Relaxed structures: CaMnSn

Films of CaMnSn with (100) faces were cut to different thicknesses. Each has the bulk's composition, and bare surfaces. The in-plane lattice was held at the bulk's, and all atoms relaxed.

CaMnSn (P4/nmm), spin-polarized, not the ground state, relaxed in PBEsol (Quantum ESPRESSO):
{"group": "P4/nmm", "origin": 2, "cell": {"a": 4.444, "c": 7.215}, "sites": [["Ca", "2c", 0.25, 0.25, 0.676], ["Mn", "2a", 0.25, 0.75, 0], ["Sn", "2c", 0.25, 0.25, 0.2156]]}

The (100) surface of CaMnSn (P4/nmm), 4.4 Å film, spin-polarized, not the ground state, relaxed in PBEsol (Quantum ESPRESSO):
6
Lattice="4.4443 0 0 0 7.2132 0 0 0 15.2247" pbc="T T F"
Sn 0 1.641 6.513
Ca 0 4.836 6.51
Mn 2.222 0.159 6.745
Mn 0 7.054 8.48
Ca 2.222 2.377 8.715
Sn 2.222 5.572 8.712

The (100) surface of CaMnSn (P4/nmm), 6.7 Å film, spin-polarized, not the ground state, relaxed in PBEsol (Quantum ESPRESSO):
9
Lattice="4.4443 0 0 0 7.2132 0 0 0 17.4495" pbc="T T F"
Sn 0 1.456 6.445
Ca 0 4.949 6.464
Mn 2.222 0.112 6.882
Ca 2.222 2.401 8.725
Sn 2.222 5.455 8.725
Mn 0 7.175 8.725
Mn 2.222 0.112 10.568
Sn 0 1.456 11.004
Ca 0 4.949 10.985

The (100) surface of CaMnSn (P4/nmm), 8.9 Å film, spin-polarized, not the ground state, relaxed in PBEsol (Quantum ESPRESSO):
12
Lattice="4.4443 0 0 0 7.2132 0 0 0 19.6742" pbc="T T F"
Sn 0 1.48 6.449
Ca 0 5.014 6.526
Mn 2.222 0.156 6.864
Ca 2.222 2.417 8.7
Mn 0 0.003 8.761
Sn 2.222 5.571 8.753
Sn 0 1.642 10.921
Mn 2.222 7.21 10.914
Ca 0 4.796 10.974
Mn 0 7.057 12.81
Ca 2.222 2.2 13.148
Sn 2.222 5.733 13.225

The (100) surface of CaMnSn (P4/nmm), 11.1 Å film, spin-polarized, not the ground state, relaxed in PBEsol (Quantum ESPRESSO):
15
Lattice="4.4443 0 0 0 7.2132 0 0 0 21.8989" pbc="T T F"
Sn 0 1.506 6.441
Ca 0 4.941 6.521
Mn 2.222 0.133 6.786
Ca 2.222 2.366 8.747
Sn 2.222 5.565 8.735
Mn 0 7.194 8.709
Sn 0 1.516 10.949
Ca 0 4.828 10.949
Mn 2.222 7.166 10.949
Ca 2.222 2.366 13.152
Sn 2.222 5.565 13.163
Mn 0 7.194 13.189
Mn 2.222 0.133 15.113
Ca 0 4.941 15.378
Sn 0 1.506 15.458
